ScPdCu (Cmcm)

This crystal was modelled from ScNiCu (Cmcm) by replacing Ni by Pd.

The geometry is from r2SCAN (500 eV cutoff) under symmetry constraints. Values from PBEsol follow a separate relaxation.

Computing times, on virtual CPUs of a shared Intel Xeon server
Method | k-points | One run
r2SCAN | 10×10×7 | 2.2 min on 1 CPU
PBEsol | 10×10×7 | 91 s on 1 CPU
r2SCAN+rVV10 | 10×10×7 | 84 s on 1 CPU
HSE06 | 8×8×6 | 71 s on 6 CPUs
HSE03 | 8×8×6 | 92 s on 6 CPUs
One run is the wall time to compute the 6-atom cell from scratch, at fixed geometry with those k-points, plus any analysis of its bands, orbitals and charges, which differs between methods.

The plasma energy is the unscreened one, from the bands' slopes on the Fermi surface, which was sampled on a fine grid of its own, and not on the k-mesh. It is not the plasmon's energy, which is shifted by transitions between bands. Among metals that have been measured, Drude fits to optical data mostly come within 10% of such values for simple and noble metals. They are up to about 40% lower for transition metals and their compounds, and lower still for strongly correlated ones. The mean over directions is a root mean square. The resistivity is only the part that phonons cause in a perfect, ordered crystal, by the Boltzmann equation with harmonic phonons and no thermal expansion. In tests, half of 74 compounds measured 1.1 to 2 times r2SCAN's value, or 1.2 to 2.1 times PBEsol's, in part from their defects. A quarter measured more, carbides often several times as much, and a few about a third less than was computed. The mean over directions is the inverse of the mean conductivity, and is near a polycrystal's value.

data_ScPdCu
_symmetry_space_group_name_H-M 'Cmcm'
_symmetry_Int_Tables_number 63
_cell_length_a 4.262
_cell_length_b 8.961
_cell_length_c 5.117
_cell_angle_alpha 90
_cell_angle_beta 90
_cell_angle_gamma 90
loop_
_atom_site_label
_atom_site_fract_x
_atom_site_fract_y
_atom_site_fract_z
Sc1 0 0.7077 0.25
Pd1 0 0.4024 0.25
Cu1 0 0 0

Method | Formation energy (eV/atom) | Volume per atom (Å³) | Resistivity from phonons at 300 K (mean over directions), in μΩ cm | Drude plasma energy (mean over directions), in eV
r2SCAN | −0.602 | 16.28 | 18.7 | 4.63
PBEsol | −0.579 | 15.93 | 17.9 | 4.52

It has no band gap in r2SCAN. It has none in HSE06 or HSE03 either.

At 0 K, r2SCAN finds no imaginary vibration in a supercell of 192 atoms.